Computed properties of Cs2TlLaCl6 (Fm-3m)

Cs2TlLaCl6 was derived from Cs2RbLaCl6 (Fm-3m) by replacing Rb by Na, then replacing Na by Tl.

Method
PBE: plane-wave DFT (VASP), gave the structure
PET-MAD-S 1.6: machine-learned potential, relaxed for itself
PW91: all-electron DFT (FLEUR), at the PBE geometry

Computing times, on virtual CPUs of a shared server
Method | k-points | One run
PBE (VASP) | 4×4×4 | not given
PW91 (FLEUR) | 4×4×4 | 13 min on 2 CPUs
PET-MAD-S 1.6 | n/a | under 1 s on 1 CPU
One run is the wall time to compute the 10-atom cell from scratch, at fixed geometry with those k-points, plus any analysis of its bands, orbitals and charges, which differs between methods.

A machine-learned potential finds that this structure, once disturbed, distorts and gains at least 26 meV per atom. Spin-orbit coupling is left out of the properties listed below, though the crystal holds Tl.

Structure
The crystal is cubic (Fm-3m). Its primitive cell in POSCAR format:
Cs2TlLaCl6
1.0
0 5.8814 5.8814
5.8814 0 5.8814
5.8814 5.8814 0
Cl Tl Cs La
6 1 2 1
Direct
0.7641 0.2359 0.2359
0.2359 0.2359 0.7641
0.2359 0.7641 0.7641
0.2359 0.7641 0.2359
0.7641 0.2359 0.7641
0.7641 0.7641 0.2359
0.5 0.5 0.5
0.75 0.75 0.75
0.25 0.25 0.25
0 0 0

La has 6 Cl at 2.78 Å; Tl has 6 Cl at 3.11 Å.

Properties
Property | Method and value
Band gap (eV) | PBE gives 3.94, PW91 gives 3.87
Formation energy (eV/atom) | PBE gives −2.004, PET-MAD-S 1.6 gives −2.261
Volume per atom (Å³) | PBE gives 40.69, PET-MAD-S 1.6 gives 39.09
Harmonic-mean hole mass (m_e) | PW91 gives 0.63
Highest TO phonon at Γ (cm⁻¹) | PET-MAD-S 1.6 gives 272

In PBE the gap is nearly direct; the valence edge is mainly Cl p and Tl s; the conduction edge is mainly La f.

Stability
At 0 K, PBE finds a vibration that is very soft or unstable.